Computed properties of NbWHf2O8 (Pm)

This crystal was derived from NbWTi2O8 (Pm; itself made from NbO2 by substitution) by replacing Ti by Hf.

Structure relaxed by PBEsol in the program Quantum ESPRESSO. Relaxed separately: the machine-learned potential MACE-MPA-0.

Computing times, on virtual CPUs of a shared server
Method | k-points | One run
PBEsol (Quantum ESPRESSO) | 6×10×3 | 3.2 min on 8 CPUs
r2SCAN (VASP) | 6×10×3 | not given
MACE-MPA-0 | n/a | under 1 s on 1 CPU
One run is the wall time to compute the 12-atom cell from scratch, at fixed geometry with those k-points, plus any analysis of its bands, orbitals and charges, which differs between methods.

The density of states is a broadened average over interpolated bands, and can be 20% or more from the value at the Fermi level itself.

data_NbWHf2O8
_symmetry_space_group_name_H-M 'Pm'
_symmetry_Int_Tables_number 6
_cell_length_a 4.859
_cell_length_b 3.048
_cell_length_c 9.696
_cell_angle_alpha 90
_cell_angle_beta 90.13
_cell_angle_gamma 90
loop_
_atom_site_label
_atom_site_fract_x
_atom_site_fract_y
_atom_site_fract_z
O1 0.7171 0 0.3551
O2 0.7957 0.5 0.1018
O3 0.298 0 0.1521
O4 0.2158 0.5 0.4015
O5 0.689 0 0.8478
O6 0.8097 0.5 0.6005
O7 0.2979 0 0.6429
O8 0.1892 0.5 0.899
Hf1 0.9952 0 0.0012
Hf2 0.494 0.5 0.7481
Nb1 0.4997 0.5 0.2527
W1 0.9987 0 0.4972

Method | Formation energy (eV/atom) | Volume per atom (Å³) | Density of states within 0.4 eV of E_F (states/eV per atom)
PBEsol | −2.839 | 11.97 | 0.37
MACE-MPA-0 | n/a | 12.67 | n/a

It has no band gap in PBEsol, and the states at the Fermi level are mainly W d and Nb d.

At 0 K, MACE-MPA-0 finds it unstable, with imaginary vibration at the zone centre (down to 144i cm⁻¹).